Relaxed structures: Sn2S3Se

In Sn2S3Se, every Sn atom was replaced by Ge, Hf or Pt. Each began in the structure of Sn2S3Se, and the atoms and the lattice relaxed within its symmetry.

Ge2S3Se (P3m1), relaxed in PBE+D3(BJ) (VASP):
{"group": "P3m1", "cell": {"a": 3.454, "c": 23.204}, "sites": [["Ge", "1b", "1/3", "2/3", 0.4431], ["Ge", "1b", "1/3", "2/3", 0.9318], ["Ge", "1c", "2/3", "1/3", 0.1866], ["Ge", "1c", "2/3", "1/3", 0.6883], ["S", "1a", 0, 0, 0.2464], ["S", "1a", 0, 0, 0.5028], ["S", "1a", 0, 0, 0.748], ["S", "1b", "1/3", "2/3", 0.1268], ["S", "1b", "1/3", "2/3", 0.6286], ["S", "1c", "2/3", "1/3", 0.8723], ["Se", "1a", 0, 0, 0.9996], ["Se", "1c", "2/3", "1/3", 0.3756]]}

Hf2S3Se (P3m1), relaxed in PBE+D3(BJ) (VASP):
{"group": "P3m1", "cell": {"a": 3.631, "c": 23.658}, "sites": [["Hf", "1b", "1/3", "2/3", 0.4434], ["Hf", "1b", "1/3", "2/3", 0.9315], ["Hf", "1c", "2/3", "1/3", 0.1874], ["Hf", "1c", "2/3", "1/3", 0.6875], ["S", "1a", 0, 0, 0.2483], ["S", "1a", 0, 0, 0.5031], ["S", "1a", 0, 0, 0.7484], ["S", "1b", "1/3", "2/3", 0.1266], ["S", "1b", "1/3", "2/3", 0.6268], ["S", "1c", "2/3", "1/3", 0.8719], ["Se", "1a", 0, 0, 0.001], ["Se", "1c", "2/3", "1/3", 0.374]]}

Pt2S3Se (P3m1), relaxed in PBE+D3(BJ) (VASP):
{"group": "P3m1", "cell": {"a": 3.595, "c": 20.499}, "sites": [["Pt", "1b", "1/3", "2/3", 0.4436], ["Pt", "1b", "1/3", "2/3", 0.9321], ["Pt", "1c", "2/3", "1/3", 0.1862], ["Pt", "1c", "2/3", "1/3", 0.6876], ["S", "1a", 0, 0, 0.2451], ["S", "1a", 0, 0, 0.5034], ["S", "1a", 0, 0, 0.7463], ["S", "1b", "1/3", "2/3", 0.1277], ["S", "1b", "1/3", "2/3", 0.6292], ["S", "1c", "2/3", "1/3", 0.8727], ["Se", "1a", 0, 0, 0.9988], ["Se", "1c", "2/3", "1/3", 0.3773]]}

Pt2S3Se (P3m1), held on the lattice of Sn2S3Se, relaxed in PBE+D3(BJ) (VASP):
{"group": "P3m1", "cell": {"a": 3.708, "c": 23.458}, "sites": [["Pt", "1b", "1/3", "2/3", 0.4231], ["Pt", "1b", "1/3", "2/3", 0.9894], ["Pt", "1c", "2/3", "1/3", 0.2057], ["Pt", "1c", "2/3", "1/3", 0.6315], ["S", "1a", 0, 0, 0.2547], ["S", "1a", 0, 0, 0.473], ["S", "1a", 0, 0, 0.6806], ["S", "1b", "1/3", "2/3", 0.157], ["S", "1b", "1/3", "2/3", 0.583], ["S", "1c", "2/3", "1/3", 0.9393], ["Se", "1a", 0, 0, 0.0446], ["Se", "1c", "2/3", "1/3", 0.3681]]}
